Relaxed structures: MgZrTiO5

One point defect at a time was put into MgZrTiO5: Ti-on-Zr antisite (site 1 of 2); Zr vacancy (site 2 of 2). The perfect cell has 48 atoms. Its lattice was held, and the atoms relaxed.

MgZrTiO5 (Cm), relaxed in r2SCAN:
{"group": "Cm", "cell": {"a": 10.089, "b": 3.836, "c": 10.259, "beta": 90.96}, "sites": [["Mg", "2a", 0.1418, 0, 0.4208], ["Mg", "2a", 0.3562, 0.5, 0.9513], ["O", "2a", 0.043, 0, 0.8952], ["O", "2a", 0.0509, 0, 0.6117], ["O", "2a", 0.179, 0.5, 0.0858], ["O", "2a", 0.2041, 0.5, 0.4078], ["O", "2a", 0.2563, 0, 0.2348], ["O", "2a", 0.2622, 0.5, 0.7509], ["O", "2a", 0.2907, 0, 0.9427], ["O", "2a", 0.3073, 0, 0.5781], ["O", "2a", 0.4518, 0.5, 0.3727], ["O", "2a", 0.4573, 0.5, 0.1253], ["Ti", "2a", 0.1344, 0, 0.0633], ["Ti", "2a", 0.3162, 0.5, 0.2474], ["Zr", "2a", 0.1856, 0, 0.7608], ["Zr", "2a", 0.3633, 0.5, 0.5513]]}

MgZrTiO5 (Cm), relaxed in r2SCAN+D3(BJ)-ATM:
{"group": "Cm", "cell": {"a": 10.067, "b": 3.829, "c": 10.23, "beta": 90.97}, "sites": [["Mg", "2a", 0.1418, 0, 0.4208], ["Mg", "2a", 0.3561, 0.5, 0.9511], ["O", "2a", 0.0428, 0, 0.8948], ["O", "2a", 0.0515, 0, 0.6114], ["O", "2a", 0.1784, 0.5, 0.0858], ["O", "2a", 0.2037, 0.5, 0.408], ["O", "2a", 0.2558, 0, 0.235], ["O", "2a", 0.263, 0.5, 0.7513], ["O", "2a", 0.291, 0, 0.9431], ["O", "2a", 0.3076, 0, 0.5781], ["O", "2a", 0.4519, 0.5, 0.3724], ["O", "2a", 0.4569, 0.5, 0.1252], ["Ti", "2a", 0.134, 0, 0.0634], ["Ti", "2a", 0.3157, 0.5, 0.2474], ["Zr", "2a", 0.1861, 0, 0.7609], ["Zr", "2a", 0.3636, 0.5, 0.5514]]}

A neutral Ti-on-Zr antisite (site 1 of 2) in MgZrTiO5 (Cm), 48-atom cell, relaxed in r2SCAN:
48
Lattice="-5.0443 -5.7544 0.0428 -5.0443 5.7544 0.0428 0.0853 0 -10.2586" pbc="T T T"
Mg -3.518 -1.91 -9.716
Mg -8.554 0 -9.71
Mg -3.518 1.91 -9.716
O -7.904 -1.926 -9.597
O -2.842 0 -9.6
O -7.904 1.926 -9.597
O -0.349 0 -9.207
O -5.417 -1.889 -9.126
O -5.417 1.889 -9.126
Zr -1.771 0 -7.773
Zr -6.872 -1.879 -7.723
Zr -6.872 1.879 -7.723
O -2.554 -1.93 -7.633
O -7.642 0 -7.637
O -2.554 1.93 -7.633
O -0.302 0 -6.321
O -5.509 -1.899 -6.22
O -5.509 1.899 -6.22
O -2.99 0 -5.879
O -8.165 -1.825 -5.823
O -8.165 1.825 -5.823
Zr -3.607 -1.948 -5.628
Zr -3.607 1.948 -5.628
Ti -8.695 0 -5.522
Mg -6.451 -1.894 -4.285
Mg -1.387 0 -4.337
Mg -6.451 1.894 -4.285
O -2.023 -1.934 -4.18
O -7.103 0 -4.156
O -2.023 1.934 -4.18
O -4.528 -1.898 -3.787
O -9.539 0 -3.844
O -4.528 1.898 -3.787
Ti -3.176 -1.918 -2.515
Ti -8.181 0 -2.498
Ti -3.176 1.918 -2.515
O -2.569 0 -2.393
O -7.612 -1.916 -2.346
O -7.612 1.916 -2.346
O -9.665 0 -1.267
O -4.606 -1.921 -1.241
O -4.606 1.921 -1.241
O -1.801 -1.916 -0.861
O -1.801 1.916 -0.861
O -6.863 0 -0.836
Ti -6.402 -1.925 -0.581
Ti -1.342 0 -0.647
Ti -6.402 1.925 -0.581

A neutral Ti-on-Zr antisite (site 1 of 2) in MgZrTiO5 (Cm), 48-atom cell, relaxed in PBEsol:
48
Lattice="-5.0451 -5.7419 0.0431 -5.0451 5.7419 0.0431 0.0863 0 -10.2129" pbc="T T T"
Mg -3.52 -1.907 -9.668
Mg -8.558 0 -9.665
Mg -3.52 1.907 -9.668
O -2.839 0 -9.553
O -7.904 -1.921 -9.548
O -7.904 1.921 -9.548
O -0.354 0 -9.164
O -5.42 -1.882 -9.082
O -5.42 1.882 -9.082
Zr -6.876 -1.874 -7.683
Zr -1.773 0 -7.735
Zr -6.876 1.874 -7.683
O -2.555 -1.925 -7.596
O -7.65 0 -7.593
O -2.555 1.925 -7.596
O -0.295 0 -6.3
O -5.5 -1.897 -6.195
O -5.5 1.897 -6.195
O -2.985 0 -5.857
O -8.164 -1.826 -5.802
O -8.164 1.826 -5.802
Zr -3.603 -1.943 -5.604
Zr -3.603 1.943 -5.604
Ti -8.687 0 -5.502
Mg -6.447 -1.891 -4.267
Mg -1.381 0 -4.32
Mg -6.447 1.891 -4.267
O -2.026 -1.929 -4.159
O -2.026 1.929 -4.159
O -7.105 0 -4.138
O -4.523 -1.893 -3.771
O -9.536 0 -3.826
O -4.523 1.893 -3.771
Ti -3.173 -1.914 -2.502
Ti -8.181 0 -2.486
Ti -3.173 1.914 -2.502
O -2.572 0 -2.378
O -7.615 -1.911 -2.332
O -7.615 1.911 -2.332
O -9.673 0 -1.27
O -4.614 -1.919 -1.24
O -4.614 1.919 -1.24
O -1.805 -1.912 -0.86
O -1.805 1.912 -0.86
O -6.865 0 -0.834
Ti -6.404 -1.92 -0.576
Ti -1.346 0 -0.645
Ti -6.404 1.92 -0.576

A neutral Ti-on-Zr antisite (site 1 of 2) in MgZrTiO5 (Cm), 48-atom cell, relaxed in r2SCAN+D3(BJ)-ATM:
48
Lattice="-5.0333 -5.7433 0.0428 -5.0333 5.7433 0.0428 0.0854 0 -10.2292" pbc="T T T"
Mg -3.509 -1.906 -9.685
Mg -8.535 0 -9.68
Mg -3.509 1.906 -9.685
O -7.889 -1.922 -9.574
O -2.835 0 -9.575
O -7.889 1.922 -9.574
O -0.348 0 -9.178
O -5.402 -1.885 -9.098
O -5.402 1.885 -9.098
Zr -6.861 -1.874 -7.7
Zr -1.769 0 -7.75
Zr -6.861 1.874 -7.7
O -2.555 -1.925 -7.616
O -7.637 0 -7.622
O -2.555 1.925 -7.616
O -0.308 0 -6.298
O -5.501 -1.895 -6.198
O -5.501 1.895 -6.198
O -2.986 0 -5.863
O -8.153 -1.821 -5.806
O -8.153 1.821 -5.806
Zr -3.602 -1.944 -5.613
Zr -3.602 1.944 -5.613
Ti -8.678 0 -5.504
Mg -6.437 -1.891 -4.272
Mg -1.384 0 -4.324
Mg -6.437 1.891 -4.272
O -2.014 -1.931 -4.17
O -2.014 1.931 -4.17
O -7.082 0 -4.145
O -4.52 -1.895 -3.773
O -9.52 0 -3.827
O -4.52 1.895 -3.773
Ti -3.166 -1.913 -2.509
Ti -8.158 0 -2.49
Ti -3.166 1.913 -2.509
O -2.558 0 -2.391
O -7.591 -1.913 -2.343
O -7.591 1.913 -2.343
O -9.638 0 -1.262
O -4.591 -1.917 -1.234
O -4.591 1.917 -1.234
O -1.793 -1.912 -0.859
O -1.793 1.912 -0.859
O -6.844 0 -0.831
Ti -6.384 -1.922 -0.58
Ti -1.335 0 -0.647
Ti -6.384 1.922 -0.58

A neutral Ti-on-Zr antisite (site 1 of 2) in MgZrTiO5 (Cm), 48-atom cell, relaxed in HSE06:
48
Lattice="-5.0412 -5.7342 0.0418 -5.0412 5.7342 0.0418 0.0835 0 -10.2239" pbc="T T T"
Mg -3.524 -1.901 -9.687
Mg -8.554 0 -9.676
Mg -3.524 1.901 -9.687
O -7.889 -1.922 -9.563
O -2.83 0 -9.56
O -7.889 1.922 -9.563
O -0.356 0 -9.183
O -5.42 -1.886 -9.106
O -5.42 1.886 -9.106
Zr -6.857 -1.871 -7.694
Zr -1.762 0 -7.74
Zr -6.857 1.871 -7.694
O -2.542 -1.924 -7.599
O -7.622 0 -7.621
O -2.542 1.924 -7.599
O -0.294 0 -6.304
O -5.494 -1.891 -6.205
O -5.494 1.891 -6.205
O -2.984 0 -5.863
O -8.159 -1.816 -5.812
O -8.159 1.816 -5.812
Zr -3.602 -1.942 -5.61
Zr -3.602 1.942 -5.61
Ti -8.693 0 -5.498
Mg -6.442 -1.886 -4.271
Mg -1.385 0 -4.315
Mg -6.442 1.886 -4.271
O -2.032 -1.929 -4.162
O -2.032 1.929 -4.162
O -7.111 0 -4.132
O -4.523 -1.894 -3.778
O -9.532 0 -3.835
O -4.523 1.894 -3.778
Ti -3.19 -1.91 -2.504
Ti -8.187 0 -2.484
Ti -3.19 1.91 -2.504
O -2.579 0 -2.379
O -7.618 -1.909 -2.331
O -7.618 1.909 -2.331
O -9.662 0 -1.265
O -4.607 -1.913 -1.241
O -4.607 1.913 -1.241
O -1.804 -1.908 -0.868
O -1.804 1.908 -0.868
O -6.867 0 -0.842
Ti -6.403 -1.921 -0.58
Ti -1.342 0 -0.644
Ti -6.403 1.921 -0.58

A neutral Zr vacancy (site 2 of 2) in MgZrTiO5 (Cm), 48-atom cell, spin-polarized, relaxed in r2SCAN:
47
Lattice="-5.0443 -5.7544 0.0428 -5.0443 5.7544 0.0428 0.0853 0 -10.2586" pbc="T T T"
O -2.979 0 -9.828
O -7.918 -1.914 -9.594
Mg -8.541 0 -9.606
O -7.918 1.914 -9.594
Mg -3.449 -1.878 -9.51
Mg -3.449 1.878 -9.51
O -0.385 0 -9.387
O -5.403 -1.931 -9.249
O -5.403 1.931 -9.249
Zr -6.812 -1.918 -7.709
Zr -6.812 1.918 -7.709
O -2.686 -2.075 -7.648
O -7.629 0 -7.648
O -2.686 2.075 -7.648
O -5.412 -1.833 -6.235
O -0.483 0 -6.24
O -5.412 1.833 -6.235
O -8.015 -1.883 -5.782
Zr -3.484 -1.885 -5.764
O -8.015 1.883 -5.782
Zr -3.484 1.885 -5.764
O -2.848 0 -5.671
Zr -8.705 0 -5.528
Mg -6.387 -1.854 -4.314
Mg -1.394 0 -4.258
Mg -6.387 1.854 -4.314
O -1.956 -1.988 -4.155
O -1.956 1.988 -4.155
O -7.091 0 -4.135
O -4.493 -1.91 -3.723
O -9.592 0 -3.688
O -4.493 1.91 -3.723
Ti -3.039 -1.945 -2.592
Ti -3.039 1.945 -2.592
O -2.505 0 -2.475
Ti -8.281 0 -2.39
O -7.614 -1.88 -2.345
O -7.614 1.88 -2.345
O -4.697 -1.934 -1.423
O -4.697 1.934 -1.423
O -9.653 0 -1.139
O -1.932 -1.949 -0.882
O -1.932 1.949 -0.882
O -6.901 0 -0.778
Ti -6.545 -1.912 -0.575
Ti -1.597 0 -0.596
Ti -6.545 1.912 -0.575

A neutral Zr vacancy (site 2 of 2) in MgZrTiO5 (Cm), 48-atom cell, spin-polarized, relaxed in PBEsol:
47
Lattice="-5.0451 -5.7419 0.0431 -5.0451 5.7419 0.0431 0.0863 0 -10.2129" pbc="T T T"
O -2.971 0 -9.785
O -7.893 -1.906 -9.557
Mg -8.53 0 -9.584
O -7.893 1.906 -9.557
Mg -3.459 -1.885 -9.512
Mg -3.459 1.885 -9.512
O -0.361 0 -9.368
O -5.403 -1.926 -9.174
O -5.403 1.926 -9.174
Zr -6.833 -1.908 -7.676
Zr -6.833 1.908 -7.676
O -2.711 -2.076 -7.617
O -7.648 0 -7.601
O -2.711 2.076 -7.617
O -5.426 -1.832 -6.193
O -0.508 0 -6.159
O -5.426 1.832 -6.193
O -8.031 -1.876 -5.757
O -8.031 1.876 -5.757
Zr -3.495 -1.889 -5.749
O -2.846 0 -5.694
Zr -3.495 1.889 -5.749
Zr -8.754 0 -5.522
Mg -6.412 -1.864 -4.291
Mg -6.412 1.864 -4.291
Mg -1.397 0 -4.24
O -2.001 -1.972 -4.148
O -7.101 0 -4.107
O -2.001 1.972 -4.148
O -4.515 -1.916 -3.689
O -4.515 1.916 -3.689
O -9.582 0 -3.648
Ti -3.049 -1.929 -2.542
O -2.517 0 -2.459
Ti -3.049 1.929 -2.542
Ti -8.22 0 -2.398
O -7.592 -1.885 -2.334
O -7.592 1.885 -2.334
O -4.666 -1.918 -1.389
O -4.666 1.918 -1.389
O -9.657 0 -1.179
O -1.897 -1.947 -0.881
O -1.897 1.947 -0.881
O -6.881 0 -0.791
Ti -6.494 -1.912 -0.581
Ti -1.557 0 -0.573
Ti -6.494 1.912 -0.581

A neutral Zr vacancy (site 2 of 2) in MgZrTiO5 (Cm), 48-atom cell, spin-polarized, relaxed in r2SCAN+D3(BJ)-ATM:
47
Lattice="-5.0333 -5.7433 0.0428 -5.0333 5.7433 0.0428 0.0854 0 -10.2292" pbc="T T T"
O -2.973 0 -9.803
O -7.9 -1.911 -9.572
Mg -8.522 0 -9.578
O -7.9 1.911 -9.572
Mg -3.441 -1.874 -9.489
Mg -3.441 1.874 -9.489
O -0.383 0 -9.343
O -5.387 -1.928 -9.216
O -5.387 1.928 -9.216
Zr -6.801 -1.916 -7.687
Zr -6.801 1.916 -7.687
O -2.681 -2.065 -7.629
O -7.623 0 -7.627
O -2.681 2.065 -7.629
O -5.407 -1.822 -6.21
O -0.5 0 -6.226
O -5.407 1.822 -6.21
O -8.007 -1.88 -5.766
O -8.007 1.88 -5.766
Zr -3.479 -1.88 -5.749
O -2.835 0 -5.662
Zr -3.479 1.88 -5.749
Zr -8.7 0 -5.52
Mg -6.378 -1.849 -4.298
Mg -6.378 1.849 -4.298
Mg -1.393 0 -4.246
O -1.951 -1.983 -4.146
O -7.08 0 -4.125
O -1.951 1.983 -4.146
O -4.487 -1.905 -3.706
O -9.576 0 -3.675
O -4.487 1.905 -3.706
Ti -3.029 -1.939 -2.579
Ti -3.029 1.939 -2.579
O -2.497 0 -2.467
Ti -8.257 0 -2.389
O -7.594 -1.877 -2.342
O -7.594 1.877 -2.342
O -4.678 -1.93 -1.414
O -4.678 1.93 -1.414
O -9.632 0 -1.134
O -1.915 -1.945 -0.879
O -1.915 1.945 -0.879
O -6.877 0 -0.779
Ti -6.523 -1.908 -0.574
Ti -1.582 0 -0.59
Ti -6.523 1.908 -0.574

A neutral Zr vacancy (site 2 of 2) in MgZrTiO5 (Cm), 48-atom cell, spin-polarized, relaxed in HSE06 (doubtful):
47
Lattice="-5.0412 -5.7342 0.0418 -5.0412 5.7342 0.0418 0.0835 0 -10.2239" pbc="T T T"
O -2.981 0 -9.797
Mg -8.553 0 -9.563
O -7.925 -1.912 -9.548
O -7.925 1.912 -9.548
Mg -3.456 -1.861 -9.433
O -0.403 0 -9.365
Mg -3.456 1.861 -9.433
O -5.415 -1.923 -9.241
O -5.415 1.923 -9.241
Zr -6.796 -1.914 -7.676
Zr -6.796 1.914 -7.676
O -2.663 -2.069 -7.612
O -7.61 0 -7.616
O -2.663 2.069 -7.612
O -0.432 0 -6.273
O -5.382 -1.82 -6.24
O -5.382 1.82 -6.24
O -7.983 -1.879 -5.765
O -7.983 1.879 -5.765
Zr -3.466 -1.87 -5.731
Zr -3.466 1.87 -5.731
O -2.829 0 -5.633
Zr -8.648 0 -5.496
Mg -6.354 -1.839 -4.311
Mg -6.354 1.839 -4.311
Mg -1.383 0 -4.233
O -1.935 -1.989 -4.126
O -7.081 0 -4.113
O -1.935 1.989 -4.126
O -4.463 -1.913 -3.741
O -9.581 0 -3.695
O -4.463 1.913 -3.741
Ti -3.044 -1.95 -2.607
Ti -3.044 1.95 -2.607
O -2.514 0 -2.467
Ti -8.311 0 -2.369
O -7.642 -1.872 -2.322
O -7.642 1.872 -2.322
O -4.734 -1.929 -1.437
O -4.734 1.929 -1.437
O -9.664 0 -1.134
O -1.961 -1.941 -0.884
O -1.961 1.941 -0.884
O -6.928 0 -0.77
Ti -6.587 -1.908 -0.561
Ti -1.633 0 -0.613
Ti -6.587 1.908 -0.561
